Relaxed structures: CsPbClBr2

Hydrostatic pressure was applied to CsPbClBr2. The atoms and the lattice relaxed at each pressure.

CsPbClBr2 (P4/mmm), at 0.5 GPa, relaxed in PBE (GPAW):
{"group": "P4/mmm", "cell": {"a": 5.971, "c": 5.656}, "sites": [["Br", "2e", 0, 0.5, 0.5], ["Cl", "1c", 0.5, 0.5, 0], ["Cs", "1a", 0, 0, 0], ["Pb", "1d", 0.5, 0.5, 0.5]]}

CsPbClBr2 (P4/mmm), at 1 GPa, relaxed in PBE (GPAW):
{"group": "P4/mmm", "cell": {"a": 5.927, "c": 5.618}, "sites": [["Br", "2e", 0, 0.5, 0.5], ["Cl", "1c", 0.5, 0.5, 0], ["Cs", "1a", 0, 0, 0], ["Pb", "1d", 0.5, 0.5, 0.5]]}

CsPbClBr2 (P4/mmm), at 1.5 GPa, relaxed in PBE (GPAW):
{"group": "P4/mmm", "cell": {"a": 5.888, "c": 5.584}, "sites": [["Br", "2e", 0, 0.5, 0.5], ["Cl", "1c", 0.5, 0.5, 0], ["Cs", "1a", 0, 0, 0], ["Pb", "1d", 0.5, 0.5, 0.5]]}

CsPbClBr2 (P4/mmm), at 2 GPa, relaxed in PBE (GPAW):
{"group": "P4/mmm", "cell": {"a": 5.851, "c": 5.552}, "sites": [["Br", "2e", 0, 0.5, 0.5], ["Cl", "1c", 0.5, 0.5, 0], ["Cs", "1a", 0, 0, 0], ["Pb", "1d", 0.5, 0.5, 0.5]]}
